Relaxed structures: InTaSe4

Hydrostatic pressure was applied to InTaSe4. The atoms and the lattice relaxed at each pressure.

InTaSe4 (P-6m2), unstable to distortion according to a learned potential, relaxed in PBE+D3(BJ) (GPAW):
{"group": "P-6m2", "cell": {"a": 3.53, "c": 12.622}, "sites": [["In", "1b", 0, 0, 0.5], ["Se", "2h", "1/3", "2/3", 0.1308], ["Se", "2i", "2/3", "1/3", 0.3566], ["Ta", "1a", 0, 0, 0]]}

InTaSe4 (P-6m2), unstable to distortion according to a learned potential, relaxed in optB88-vdW (VASP):
{"group": "P-6m2", "cell": {"a": 3.575, "c": 13.149}, "sites": [["In", "1b", 0, 0, 0.5], ["Se", "2h", "1/3", "2/3", 0.126], ["Se", "2i", "2/3", "1/3", 0.3608], ["Ta", "1a", 0, 0, 0]]}

InTaSe4 (P-6m2), at 0.5 GPa, relaxed in r2SCAN+D3(BJ) (VASP):
{"group": "P-6m2", "cell": {"a": 3.538, "c": 12.922}, "sites": [["In", "1b", 0, 0, 0.5], ["Se", "2h", "1/3", "2/3", 0.1267], ["Se", "2i", "2/3", "1/3", 0.3613], ["Ta", "1a", 0, 0, 0]]}

InTaSe4 (P-6m2), at 0.5 GPa, relaxed in PBE+D3(BJ) (GPAW):
{"group": "P-6m2", "cell": {"a": 3.525, "c": 12.484}, "sites": [["In", "1b", 0, 0, 0.5], ["Se", "2h", "1/3", "2/3", 0.1322], ["Se", "2i", "2/3", "1/3", 0.3553], ["Ta", "1a", 0, 0, 0]]}

InTaSe4 (P-6m2), at 0.5 GPa, relaxed in optB88-vdW (VASP):
{"group": "P-6m2", "cell": {"a": 3.569, "c": 12.986}, "sites": [["In", "1b", 0, 0, 0.5], ["Se", "2h", "1/3", "2/3", 0.1275], ["Se", "2i", "2/3", "1/3", 0.3593], ["Ta", "1a", 0, 0, 0]]}

InTaSe4 (P-6m2), at 1 GPa, relaxed in r2SCAN+D3(BJ) (VASP):
{"group": "P-6m2", "cell": {"a": 3.533, "c": 12.789}, "sites": [["In", "1b", 0, 0, 0.5], ["Se", "2h", "1/3", "2/3", 0.1279], ["Se", "2i", "2/3", "1/3", 0.3601], ["Ta", "1a", 0, 0, 0]]}

InTaSe4 (P-6m2), at 1 GPa, relaxed in PBE+D3(BJ) (GPAW):
{"group": "P-6m2", "cell": {"a": 3.521, "c": 12.366}, "sites": [["In", "1b", 0, 0, 0.5], ["Se", "2h", "1/3", "2/3", 0.1333], ["Se", "2i", "2/3", "1/3", 0.3543], ["Ta", "1a", 0, 0, 0]]}

InTaSe4 (P-6m2), at 1 GPa, relaxed in optB88-vdW (VASP):
{"group": "P-6m2", "cell": {"a": 3.563, "c": 12.846}, "sites": [["In", "1b", 0, 0, 0.5], ["Se", "2h", "1/3", "2/3", 0.1289], ["Se", "2i", "2/3", "1/3", 0.358], ["Ta", "1a", 0, 0, 0]]}

InTaSe4 (P-6m2), at 2 GPa, relaxed in r2SCAN+D3(BJ) (VASP):
{"group": "P-6m2", "cell": {"a": 3.522, "c": 12.569}, "sites": [["In", "1b", 0, 0, 0.5], ["Se", "2h", "1/3", "2/3", 0.1301], ["Se", "2i", "2/3", "1/3", 0.358], ["Ta", "1a", 0, 0, 0]]}

InTaSe4 (P-6m2), at 2 GPa, relaxed in PBE+D3(BJ) (GPAW):
{"group": "P-6m2", "cell": {"a": 3.511, "c": 12.176}, "sites": [["In", "1b", 0, 0, 0.5], ["Se", "2h", "1/3", "2/3", 0.1352], ["Se", "2i", "2/3", "1/3", 0.3525], ["Ta", "1a", 0, 0, 0]]}

InTaSe4 (P-6m2), at 2 GPa, relaxed in optB88-vdW (VASP):
{"group": "P-6m2", "cell": {"a": 3.553, "c": 12.608}, "sites": [["In", "1b", 0, 0, 0.5], ["Se", "2h", "1/3", "2/3", 0.1312], ["Se", "2i", "2/3", "1/3", 0.3558], ["Ta", "1a", 0, 0, 0]]}
